Relaxed structures: Rh2CuAl8

One point defect at a time was put into Rh2CuAl8: Rh vacancy; Cu-on-Rh antisite. The perfect cell has 33 atoms. Its lattice was held, and the atoms relaxed.

Rh2CuAl8 (C2/m), relaxed in r2SCAN+rVV10+SOC:
{"group": "C2/m", "cell": {"a": 6.931, "b": 13.53, "c": 4.689, "beta": 132.0}, "sites": [["Al", "4h", 0, 0.1035, 0.5], ["Al", "4i", 0.0757, 0.5, 0.3243], ["Al", "8j", 0.2466, 0.3225, 0.7529], ["Cu", "2a", 0, 0, 0], ["Rh", "4g", 0, 0.339, 0]]}

A neutral Rh vacancy in Rh2CuAl8 (C2/m), 33-atom cell, relaxed in r2SCAN:
32
Lattice="0.6437 0 6.9779 0.3219 6.7832 3.4889 -10.0923 0 3.4708" pbc="T T T"
Al -1.575 1.459 1.741
Al -0.667 4.439 2.628
Cu -3.006 0.081 3.548
Rh -6.621 2.076 3.477
Al -5.547 4.23 4.213
Al -2.142 2.483 4.332
Al -0.307 0.122 4.464
Al -4.679 1.478 5.178
Al -1.253 5.475 5.23
Al -9.237 0.051 5.737
Al -5.925 6.446 5.812
Al -2.199 0.122 5.997
Al -7.26 2 6.071
Al -0.364 2.483 6.129
Al -3.802 4.488 6.091
Cu 0.5 0.081 6.913
Rh -9.697 2.28 6.914
Rh -2.901 2.28 7.017
Rh 0.59 4.672 6.967
Al -1.839 4.439 7.833
Al -8.797 4.488 7.84
Al -5.339 2 7.861
Al -6.673 6.446 8.119
Al -3.361 0.051 8.194
Al -7.919 1.478 8.754
Al -4.187 5.531 8.801
Al -3.462 2.514 9.562
Al -7.051 4.23 9.719
Rh -2.452 4.672 10.472
Cu -5.977 6.504 10.455
Al -8.492 2.514 11.348
Al -7.768 5.531 12.108

A neutral Rh vacancy in Rh2CuAl8 (C2/m), 33-atom cell, relaxed in PBEsol:
32
Lattice="0.6263 0 6.9517 0.3132 6.798 3.4758 -10.1048 0 3.4841" pbc="T T T"
Al -1.58 1.438 1.739
Al -0.676 4.423 2.624
Cu -3.043 0.046 3.525
Rh -6.632 2.098 3.481
Al -2.163 2.479 4.328
Al -5.588 4.259 4.25
Al -0.307 0.084 4.468
Al -4.7 1.441 5.18
Al -1.267 5.469 5.215
Al -9.224 0.047 5.778
Al -5.921 6.538 5.815
Al -2.226 0.084 5.963
Al -7.269 2.18 6.083
Al -0.37 2.479 6.102
Al -3.825 4.466 6.09
Cu 0.51 0.046 6.905
Rh -9.74 2.258 6.926
Rh 0.588 4.663 6.938
Rh -2.898 2.258 6.988
Al -5.369 2.18 7.832
Al -1.857 4.423 7.806
Al -8.813 4.466 7.824
Al -3.414 0.047 8.137
Al -6.717 6.538 8.1
Al -7.938 1.441 8.735
Al -4.264 5.491 8.772
Al -3.492 2.501 9.548
Al -7.05 4.259 9.664
Rh -2.495 4.663 10.444
Cu -6.006 6.602 10.433
Al -8.519 2.501 11.318
Al -7.748 5.491 12.094

A neutral Rh vacancy in Rh2CuAl8 (C2/m), 33-atom cell, relaxed in r2SCAN+rVV10+SOC:
32
Lattice="0.6428 0 6.9703 0.3214 6.7651 3.4851 -10.075 0 3.4668" pbc="T T T"
Al -1.572 1.457 1.74
Al -0.667 4.429 2.626
Cu -3.011 0.077 3.538
Rh -6.61 2.067 3.473
Al -5.545 4.22 4.218
Al -2.139 2.474 4.329
Al -0.298 0.117 4.469
Al -4.672 1.468 5.176
Al -1.251 5.456 5.225
Al -9.218 0.053 5.739
Al -5.91 6.435 5.808
Al -2.203 0.117 5.981
Al -7.246 2.019 6.066
Al -0.362 2.474 6.12
Al -3.799 4.476 6.087
Cu 0.51 0.077 6.911
Rh -9.683 2.274 6.909
Rh -2.893 2.274 7.007
Rh 0.593 4.656 6.959
Al -1.834 4.429 7.824
Al -8.778 4.476 7.829
Al -5.331 2.019 7.85
Al -6.666 6.435 8.108
Al -3.358 0.053 8.178
Al -7.904 1.468 8.74
Al -4.191 5.502 8.79
Al -3.458 2.503 9.555
Al -7.032 4.22 9.698
Cu -5.967 6.502 10.443
Rh -2.451 4.656 10.461
Al -8.476 2.503 11.332
Al -7.742 5.502 12.096

A neutral Cu-on-Rh antisite in Rh2CuAl8 (C2/m), 33-atom cell, relaxed in r2SCAN:
33
Lattice="0.6437 0 6.9779 0.3219 6.7832 3.4889 -10.0923 0 3.4708" pbc="T T T"
Al -1.575 1.386 1.741
Al -0.658 4.373 2.616
Rh -6.621 2.189 3.477
Al -2.158 2.397 4.34
Al -5.621 4.362 4.313
Al -0.231 0.009 4.547
Al -4.704 1.414 5.218
Al -1.253 5.398 5.23
Al -5.859 6.773 5.816
Al -2.275 0.009 5.914
Al -7.269 2.4 6.103
Al -0.348 2.397 6.121
Al -3.794 4.379 6.111
Rh -9.75 2.189 6.94
Rh -2.848 2.189 6.992
Cu -6.299 4.595 6.966
Rh 0.636 4.6 6.954
Cu -2.786 6.772 7.013
Al -5.329 2.4 7.828
Al -8.804 4.379 7.821
Al -1.848 4.373 7.845
Al -6.739 6.773 8.115
Al -7.894 1.414 8.713
Al -4.351 5.42 8.738
Al -8.938 6.779 9.27
Al -3.48 2.416 9.595
Al -6.977 4.362 9.619
Cu 0.924 6.772 10.426
Rh -2.498 4.6 10.484
Cu -5.977 6.749 10.455
Al -8.474 2.416 11.314
Al -3.016 6.779 11.639
Al -7.603 5.42 12.171

A neutral Cu-on-Rh antisite in Rh2CuAl8 (C2/m), 33-atom cell, relaxed in PBEsol:
33
Lattice="0.6263 0 6.9517 0.3132 6.798 3.4758 -10.1048 0 3.4841" pbc="T T T"
Al -1.58 1.385 1.739
Al -0.664 4.37 2.61
Rh -6.632 2.192 3.481
Al -2.171 2.416 4.329
Al -5.63 4.362 4.306
Al -0.252 0.009 4.531
Al -4.722 1.41 5.209
Al -1.267 5.416 5.215
Al -5.854 6.789 5.821
Al -2.282 0.009 5.899
Al -7.287 2.417 6.102
Al -0.362 2.416 6.101
Al -3.807 4.375 6.093
Rh -9.773 2.191 6.943
Rh 0.617 4.613 6.933
Rh -2.865 2.191 6.971
Cu -6.319 4.608 6.957
Cu -2.811 6.786 6.989
Al -5.351 2.417 7.813
Al -8.831 4.375 7.821
Al -1.869 4.37 7.82
Al -6.784 6.789 8.094
Al -7.916 1.41 8.706
Al -4.377 5.437 8.713
Al -8.951 6.794 9.277
Al -3.505 2.432 9.568
Al -7.008 4.362 9.608
Rh -2.524 4.613 10.449
Cu -6.006 6.76 10.433
Cu 0.904 6.786 10.393
Al -8.506 2.432 11.298
Al -3.061 6.794 11.589
Al -7.634 5.437 12.153

A neutral Cu-on-Rh antisite in Rh2CuAl8 (C2/m), 33-atom cell, relaxed in r2SCAN+rVV10+SOC:
33
Lattice="0.6428 0 6.9703 0.3214 6.7651 3.4851 -10.075 0 3.4668" pbc="T T T"
Al -1.572 1.386 1.74
Al -0.656 4.361 2.614
Rh -6.61 2.183 3.473
Al -2.154 2.389 4.335
Al -5.61 4.352 4.308
Al -0.226 0.009 4.547
Al -4.698 1.412 5.212
Al -1.251 5.379 5.225
Al -5.842 6.754 5.812
Al -2.275 0.009 5.902
Al -7.257 2.395 6.097
Al -0.347 2.389 6.115
Al -3.789 4.369 6.104
Rh -9.733 2.184 6.934
Rh 0.635 4.586 6.948
Rh -2.843 2.184 6.983
Cu -6.288 4.582 6.958
Cu -2.787 6.754 7.002
Al -5.319 2.395 7.819
Al -8.787 4.369 7.812
Al -1.845 4.361 7.835
Al -6.735 6.754 8.104
Al -7.878 1.412 8.704
Al -4.347 5.401 8.726
Al -8.925 6.761 9.263
Al -3.475 2.408 9.584
Al -6.966 4.352 9.608
Cu -5.967 6.736 10.443
Cu 0.928 6.754 10.417
Rh -2.494 4.586 10.471
Al -8.458 2.408 11.302
Al -3.008 6.761 11.623
Al -7.586 5.401 12.16
